Tetragonal TiMo2Ga from first principles

This crystal was modelled from TiNb2Ga (P4/mmm) by replacing Nb by Mo.

How was it computed?
Structure relaxed by r2SCAN in our DFT code. Relaxed separately: PBEsol (our DFT code).

Computing times, on virtual CPUs of a shared AMD EPYC server
Method | k-points | One run
r2SCAN (our DFT code) | 9×9×8 | 27 s on 1 CPU
PBEsol (our DFT code) | 9×9×8 | 15 s on 1 CPU
r2SCAN+SOC (our DFT code) | 9×9×8 | 40 s on 1 CPU
r2SCAN-L (VASP) | 9×9×8 | not given
HSE06 (our DFT code) | 7×7×7 | 31 s on 2 CPUs
One run is the wall time to compute the 4-atom cell from scratch, at fixed geometry with those k-points, plus any analysis of its bands, orbitals and charges, which differs between methods.

The plasma energy is the unscreened one, from the bands' slopes on the Fermi surface, which was sampled on a fine grid of its own, and not on the k-mesh. It is not the plasmon's energy, which is shifted by transitions between bands. Among metals that have been measured, Drude fits to optical data mostly come within 10% of such values for simple and noble metals. They are up to about 40% lower for transition metals and their compounds, and lower still for strongly correlated ones. The mean over directions is a root mean square. The product ρλ of resistivity and mean free path follows from the Fermi surface alone, which was sampled on a fine grid of its own, and not on the k-mesh. It assumes one mean free path λ for all electrons, and gives neither ρ nor λ by itself. The smaller it is, the less resistivity a thin film's or wire's surfaces add. As a guide to real films it is rough: among metals that have been measured, fits to resistivity against thickness match it for some, and are larger for most, at times tenfold. The mean over directions is a harmonic one.

Where are the atoms?
The crystal is tetragonal (P4/mmm). Its primitive cell in extended XYZ format, in Å:
4
Lattice="3.7907 0 0 0 3.7907 0 0 0 4.2644" pbc="T T T"
Ti 0 0 0
Ga 1.895 1.895 0
Mo 0 1.895 2.132
Mo 1.895 0 2.132

What is known of its stability?
At 0 K, PBEsol finds it unstable against strain.

What does the calculation predict?
Property | Method and value
Formation energy (eV/atom) | r2SCAN gives −0.205, PBEsol gives −0.195
Volume per atom (Å³) | r2SCAN gives 15.32, PBEsol gives 14.99
Drude plasma energy (mean over directions), in eV | r2SCAN gives 5.40, PBEsol gives 5.37
Resistivity times mean free path, ρλ (mean over directions), in 10⁻¹⁶ Ω m² | r2SCAN gives 10.6, PBEsol gives 10.3

It has no band gap in r2SCAN, and the states at the Fermi level are mainly Mo d and Ti d. It has none in HSE06 either.